Relaxed structures: RuAl

In RuAl, every Al atom was replaced by Ti or Zr. Each began in the structure of RuAl, and the atoms and the lattice relaxed within its symmetry.

RuTi (Pm-3m), relaxed in rev-vdW-DF2 (CP2K):
{"group": "Pm-3m", "cell": {"a": 3.07}, "sites": [["Ru", "1b", 0.5, 0.5, 0.5], ["Ti", "1a", 0, 0, 0]]}

RuZr (Pm-3m), relaxed in rev-vdW-DF2 (CP2K):
{"group": "Pm-3m", "cell": {"a": 3.263}, "sites": [["Ru", "1b", 0.5, 0.5, 0.5], ["Zr", "1a", 0, 0, 0]]}

RuTi (Pm-3m), held on the lattice of RuAl, relaxed in PBEsol (VASP):
{"group": "Pm-3m", "cell": {"a": 2.976}, "sites": [["Ru", "1b", 0.5, 0.5, 0.5], ["Ti", "1a", 0, 0, 0]]}

RuTi (Pm-3m), held on the lattice of RuAl, relaxed in WC (Quantum ESPRESSO):
{"group": "Pm-3m", "cell": {"a": 2.981}, "sites": [["Ru", "1b", 0.5, 0.5, 0.5], ["Ti", "1a", 0, 0, 0]]}

RuTi (Pm-3m), held on the lattice of RuAl, relaxed in rev-vdW-DF2 (CP2K):
{"group": "Pm-3m", "cell": {"a": 3.0}, "sites": [["Ru", "1b", 0.5, 0.5, 0.5], ["Ti", "1a", 0, 0, 0]]}
